Relaxed structures: Ca8Sb5Te

One point defect at a time was put into Ca8Sb5Te: Sb vacancy (site 1 of 2); Sb vacancy (site 2 of 2). The perfect cell has 28 atoms. Its lattice was held, and the atoms relaxed.

Ca8Sb5Te (I-4), relaxed in r2SCAN:
{"group": "I-4", "cell": {"a": 9.47, "c": 9.489}, "sites": [["Ca", "8g", 0.0726, 0.1739, 0.6992], ["Ca", "8g", 0.0754, 0.322, 0.057], ["Sb", "2a", 0, 0, 0], ["Sb", "8g", 0.1274, 0.251, 0.378], ["Te", "2d", 0, 0.5, 0.75]]}

Ca8Sb5Te (I-4), relaxed in PBEsol:
{"group": "I-4", "cell": {"a": 9.352, "c": 9.366}, "sites": [["Ca", "8g", 0.0729, 0.1739, 0.6996], ["Ca", "8g", 0.0757, 0.3226, 0.0561], ["Sb", "2a", 0, 0, 0], ["Sb", "8g", 0.1271, 0.251, 0.3779], ["Te", "2d", 0, 0.5, 0.75]]}

A neutral Sb vacancy (site 1 of 2) in Ca8Sb5Te (I-4), 28-atom cell, relaxed in r2SCAN:
{"group": "P-4", "cell": {"a": 9.47, "c": 9.489}, "sites": [["Ca", "4h", 0.0783, 0.3301, 0.0529], ["Ca", "4h", 0.0783, 0.1784, 0.681], ["Ca", "4h", 0.1805, 0.5691, 0.4386], ["Ca", "4h", 0.3257, 0.5731, 0.8006], ["Sb", "1d", 0.5, 0.5, 0.5], ["Sb", "4h", 0.1272, 0.2455, 0.3652], ["Sb", "4h", 0.2453, 0.6391, 0.1187], ["Te", "2g", 0, 0.5, 0.7423]]}

A neutral Sb vacancy (site 1 of 2) in Ca8Sb5Te (I-4), 28-atom cell, relaxed in PBEsol:
{"group": "P-4", "cell": {"a": 9.352, "c": 9.366}, "sites": [["Ca", "4h", 0.0777, 0.3295, 0.0517], ["Ca", "4h", 0.0784, 0.1782, 0.6821], ["Ca", "4h", 0.1797, 0.5698, 0.4401], ["Ca", "4h", 0.3263, 0.5736, 0.8005], ["Sb", "1d", 0.5, 0.5, 0.5], ["Sb", "4h", 0.1271, 0.2458, 0.3655], ["Sb", "4h", 0.2457, 0.6375, 0.1194], ["Te", "2g", 0, 0.5, 0.7431]]}

A neutral Sb vacancy (site 2 of 2) in Ca8Sb5Te (I-4), 28-atom cell, relaxed in r2SCAN:
27
Lattice="0 9.4703 0 9.4703 0 0 0 0 -9.4889" pbc="T T T"
Sb 9.431 0.048 -9.388
Ca 8.696 3.077 -9.01
Ca 0.725 6.444 -8.908
Sb 2.247 3.511 -8.298
Sb 7.137 5.851 -8.293
Ca 5.265 3.137 -7.669
Ca 4.077 6.419 -7.613
Te 4.869 0.043 -7.085
Ca 1.812 0.629 -6.688
Ca 7.911 8.675 -6.67
Sb 1.286 7.1 -5.891
Ca 1.899 4.092 -5.262
Ca 7.854 5.527 -5.26
Sb 4.896 4.671 -4.765
Ca 4.066 7.691 -4.184
Ca 5.247 1.636 -4.112
Sb 2.208 1.242 -3.638
Sb 7.128 8.366 -3.636
Ca 0.702 7.849 -2.874
Ca 8.686 1.604 -2.752
Te 9.431 4.693 -2.494
Ca 6.361 5.415 -1.882
Ca 3.063 4.055 -1.833
Sb 5.871 2.367 -1.15
Sb 3.521 7.11 -1.155
Ca 2.982 0.71 -0.623
Ca 6.418 8.774 -0.552

A neutral Sb vacancy (site 2 of 2) in Ca8Sb5Te (I-4), 28-atom cell, relaxed in PBEsol:
27
Lattice="0 9.352 0 9.352 0 0 0 0 -9.3665" pbc="T T T"
Sb 9.321 0.044 -9.28
Ca 8.582 3.036 -8.892
Ca 0.714 6.353 -8.806
Sb 2.22 3.469 -8.193
Sb 7.04 5.787 -8.19
Ca 5.204 3.098 -7.562
Ca 4.018 6.339 -7.508
Te 4.804 0.039 -6.996
Ca 1.785 0.625 -6.607
Ca 7.813 8.578 -6.579
Sb 1.26 7.012 -5.814
Ca 1.862 4.034 -5.185
Ca 7.765 5.448 -5.196
Sb 4.83 4.618 -4.701
Ca 5.191 1.61 -4.072
Ca 4.003 7.608 -4.136
Sb 2.186 1.22 -3.59
Sb 7.032 8.249 -3.585
Ca 0.689 7.75 -2.822
Ca 8.575 1.593 -2.732
Te 9.324 4.638 -2.445
Ca 6.288 5.357 -1.866
Ca 3.03 4.004 -1.817
Sb 5.803 2.34 -1.136
Sb 3.479 7.021 -1.138
Ca 2.961 0.704 -0.604
Ca 6.336 8.657 -0.535
